Relaxed structures: InGaAlAs3

One point defect at a time was put into InGaAlAs3: Al vacancy; As vacancy (next to 3 Al and 1 In); As-on-In antisite. The perfect cell has 24 atoms. Its lattice was held, and the atoms relaxed.

A neutral As-on-In antisite in InGaAlAs3 (P3m1), 24-atom cell, relaxed in r2SCAN (VASP):
{"group": "P3m1", "cell": {"a": 8.227, "c": 10.09}, "sites": [["Al", "1c", "2/3", "1/3", 0.329], ["Al", "3d", 0.1657, 0.3315, 0.3259], ["As", "1a", 0, 0, 0.3884], ["As", "1a", 0, 0, 0.6708], ["As", "1b", "1/3", "2/3", 0.7611], ["As", "1c", "2/3", "1/3", 0.0854], ["As", "3d", 0.0002, 0.5001, 0.4021], ["As", "3d", 0.1686, 0.3372, 0.0831], ["As", "3d", 0.3275, 0.1637, 0.7686], ["Ga", "1b", "1/3", "2/3", 0.0019], ["Ga", "3d", 0.3321, 0.1661, 0.0115], ["In", "3d", 0.0006, 0.5003, 0.6633]]}
